Relaxed structures: CsBaSb4

Biaxial strain was applied to CsBaSb4 in the (100) plane. Positive strain is tensile. Indices refer to the conventional cell of the ordered crystal (Pm). The atoms and the rest of the lattice relaxed, so that the only stress is the imposed one.

CsBaSb4 (Pm), relaxed in revPBE+D3(BJ) (CP2K):
{"group": "Pm", "cell": {"a": 5.419, "b": 4.232, "c": 10.14, "beta": 100.46}, "sites": [["Ba", "1b", 0.4385, 0.5, 0.2925], ["Cs", "1a", 0.5628, 0, 0.7284], ["Sb", "1a", 0.1729, 0, 0.0049], ["Sb", "1a", 0.9737, 0, 0.3586], ["Sb", "1b", 0.853, 0.5, 0.0613], ["Sb", "1b", 0.999, 0.5, 0.5542]]}

CsBaSb4 (Pm), -1% biaxial strain in the (100) plane, relaxed in PBE (VASP):
{"group": "Pm", "cell": {"a": 5.53, "b": 4.273, "c": 10.491, "beta": 100.37}, "sites": [["Ba", "1b", 0.4395, 0.5, 0.2895], ["Cs", "1a", 0.5621, 0, 0.7309], ["Sb", "1a", 0.1668, 0, 0.0082], ["Sb", "1a", 0.9788, 0, 0.3595], ["Sb", "1b", 0.8574, 0.5, 0.0645], ["Sb", "1b", 0.9953, 0.5, 0.5474]]}

CsBaSb4 (Pm), -1% biaxial strain in the (100) plane, relaxed in revPBE+D3(BJ) (CP2K):
{"group": "Pm", "cell": {"a": 5.468, "b": 4.19, "c": 10.038, "beta": 100.62}, "sites": [["Ba", "1b", 0.4404, 0.5, 0.2926], ["Cs", "1a", 0.5607, 0, 0.7281], ["Sb", "1a", 0.171, 0, 0.0025], ["Sb", "1a", 0.976, 0, 0.3584], ["Sb", "1b", 0.8539, 0.5, 0.0613], ["Sb", "1b", 0.9979, 0.5, 0.5572]]}

CsBaSb4 (Pm), -0.5% biaxial strain in the (100) plane, relaxed in PBE (VASP):
{"group": "Pm", "cell": {"a": 5.506, "b": 4.295, "c": 10.544, "beta": 100.32}, "sites": [["Ba", "1b", 0.4386, 0.5, 0.2895], ["Cs", "1a", 0.5633, 0, 0.731], ["Sb", "1a", 0.1674, 0, 0.0091], ["Sb", "1a", 0.9777, 0, 0.3598], ["Sb", "1b", 0.8569, 0.5, 0.0644], ["Sb", "1b", 0.9962, 0.5, 0.5462]]}

CsBaSb4 (Pm), -0.5% biaxial strain in the (100) plane, relaxed in revPBE+D3(BJ) (CP2K):
{"group": "Pm", "cell": {"a": 5.444, "b": 4.211, "c": 10.089, "beta": 100.53}, "sites": [["Ba", "1b", 0.4394, 0.5, 0.2926], ["Cs", "1a", 0.5617, 0, 0.7282], ["Sb", "1a", 0.172, 0, 0.0037], ["Sb", "1a", 0.9749, 0, 0.3585], ["Sb", "1b", 0.8534, 0.5, 0.0613], ["Sb", "1b", 0.9986, 0.5, 0.5558]]}

CsBaSb4 (Pm), +0.5% biaxial strain in the (100) plane, relaxed in PBE (VASP):
{"group": "Pm", "cell": {"a": 5.462, "b": 4.338, "c": 10.65, "beta": 100.29}, "sites": [["Ba", "1b", 0.437, 0.5, 0.2894], ["Cs", "1a", 0.5653, 0, 0.731], ["Sb", "1a", 0.168, 0, 0.0109], ["Sb", "1a", 0.976, 0, 0.3604], ["Sb", "1b", 0.8559, 0.5, 0.0645], ["Sb", "1b", 0.9978, 0.5, 0.5438]]}

CsBaSb4 (Pm), +0.5% biaxial strain in the (100) plane, relaxed in revPBE+D3(BJ) (CP2K):
{"group": "Pm", "cell": {"a": 5.395, "b": 4.253, "c": 10.19, "beta": 100.4}, "sites": [["Ba", "1b", 0.4376, 0.5, 0.2924], ["Cs", "1a", 0.5637, 0, 0.7285], ["Sb", "1a", 0.1738, 0, 0.0061], ["Sb", "1a", 0.9728, 0, 0.3588], ["Sb", "1b", 0.8525, 0.5, 0.0613], ["Sb", "1b", 0.9997, 0.5, 0.5529]]}

CsBaSb4 (Pm), +1% biaxial strain in the (100) plane, relaxed in PBE (VASP):
{"group": "Pm", "cell": {"a": 5.44, "b": 4.359, "c": 10.703, "beta": 100.28}, "sites": [["Ba", "1b", 0.4362, 0.5, 0.2893], ["Cs", "1a", 0.5663, 0, 0.731], ["Sb", "1a", 0.1683, 0, 0.0118], ["Sb", "1a", 0.9752, 0, 0.3608], ["Sb", "1b", 0.8553, 0.5, 0.0645], ["Sb", "1b", 0.9987, 0.5, 0.5427]]}

CsBaSb4 (Pm), +1% biaxial strain in the (100) plane, relaxed in revPBE+D3(BJ) (CP2K):
{"group": "Pm", "cell": {"a": 5.371, "b": 4.274, "c": 10.24, "beta": 100.35}, "sites": [["Ba", "1b", 0.4368, 0.5, 0.2923], ["Cs", "1a", 0.5646, 0, 0.7287], ["Sb", "1a", 0.1746, 0, 0.0072], ["Sb", "1a", 0.9719, 0, 0.359], ["Sb", "1b", 0.0001, 0.5, 0.5515], ["Sb", "1b", 0.8519, 0.5, 0.0613]]}

CsBaSb4 (Pm), +1% biaxial strain in the (100) plane, other dimensions held, relaxed in PBE (VASP):
{"group": "Pm", "cell": {"a": 5.486, "b": 4.359, "c": 10.703, "beta": 100.4}, "sites": [["Ba", "1b", 0.4371, 0.5, 0.2893], ["Cs", "1a", 0.5656, 0, 0.7312], ["Sb", "1a", 0.1664, 0, 0.0121], ["Sb", "1a", 0.9762, 0, 0.36], ["Sb", "1b", 0.8565, 0.5, 0.0652], ["Sb", "1b", 0.9981, 0.5, 0.5422]]}

CsBaSb4 (Pm), +1% biaxial strain in the (100) plane, other dimensions held, relaxed in revPBE+D3(BJ) (CP2K):
{"group": "Pm", "cell": {"a": 5.421, "b": 4.274, "c": 10.241, "beta": 100.56}, "sites": [["Ba", "1b", 0.438, 0.5, 0.2922], ["Cs", "1a", 0.5637, 0, 0.7289], ["Sb", "1a", 0.1723, 0, 0.0073], ["Sb", "1a", 0.9736, 0, 0.3584], ["Sb", "1b", 0.8533, 0.5, 0.0619], ["Sb", "1b", 0.9992, 0.5, 0.5513]]}
